Relaxed structures: Zn6S3Se2Te

In Zn6S3Se2Te, every Zn atom was replaced by Mg, Cu, Cd or Hg. Each began in the structure of Zn6S3Se2Te, and the atoms and the lattice relaxed within its symmetry.

Mg6S3Se2Te (R3m), relaxed in PBEsol (VASP):
{"group": "R3m", "cell": {"a": 4.153, "c": 61.024}, "sites": [["Mg", "3a", 0, 0, 0.0021], ["Mg", "3a", 0, 0, 0.1664], ["Mg", "3a", 0, 0, 0.2838], ["Mg", "3a", 0, 0, 0.3864], ["Mg", "3a", 0, 0, 0.5515], ["Mg", "3a", 0, 0, 0.7764], ["S", "3a", 0, 0, 0.042], ["S", "3a", 0, 0, 0.2066], ["S", "3a", 0, 0, 0.3239], ["Se", "3a", 0, 0, 0.4286], ["Se", "3a", 0, 0, 0.8186], ["Te", "3a", 0, 0, 0.597]]}

Cu6S3Se2Te (R3m), relaxed in PBEsol (VASP):
{"group": "R3m", "cell": {"a": 3.705, "c": 57.09}, "sites": [["Cu", "3a", 0, 0, 0.2228], ["Cu", "3a", 0, 0, 0.4495], ["Cu", "3a", 0, 0, 0.6137], ["Cu", "3a", 0, 0, 0.7143], ["Cu", "3a", 0, 0, 0.832], ["Cu", "3a", 0, 0, 0.9977], ["S", "3a", 0, 0, 0.6764], ["S", "3a", 0, 0, 0.7934], ["S", "3a", 0, 0, 0.958], ["Se", "3a", 0, 0, 0.1822], ["Se", "3a", 0, 0, 0.5721], ["Te", "3a", 0, 0, 0.4045]]}

Cd6S3Se2Te (R3m), relaxed in PBEsol (VASP):
{"group": "R3m", "cell": {"a": 4.262, "c": 62.834}, "sites": [["Cd", "3a", 0, 0, 0.2232], ["Cd", "3a", 0, 0, 0.4478], ["Cd", "3a", 0, 0, 0.6132], ["Cd", "3a", 0, 0, 0.717], ["Cd", "3a", 0, 0, 0.8333], ["Cd", "3a", 0, 0, 0.9985], ["S", "3a", 0, 0, 0.6771], ["S", "3a", 0, 0, 0.793], ["S", "3a", 0, 0, 0.9582], ["Se", "3a", 0, 0, 0.1812], ["Se", "3a", 0, 0, 0.5711], ["Te", "3a", 0, 0, 0.403]]}

Hg6S3Se2Te (R3m), relaxed in PBEsol (VASP):
{"group": "R3m", "cell": {"a": 4.292, "c": 63.422}, "sites": [["Hg", "3a", 0, 0, 0.2231], ["Hg", "3a", 0, 0, 0.4477], ["Hg", "3a", 0, 0, 0.613], ["Hg", "3a", 0, 0, 0.717], ["Hg", "3a", 0, 0, 0.8332], ["Hg", "3a", 0, 0, 0.9987], ["S", "3a", 0, 0, 0.6774], ["S", "3a", 0, 0, 0.7929], ["S", "3a", 0, 0, 0.9583], ["Se", "3a", 0, 0, 0.1812], ["Se", "3a", 0, 0, 0.5711], ["Te", "3a", 0, 0, 0.403]]}
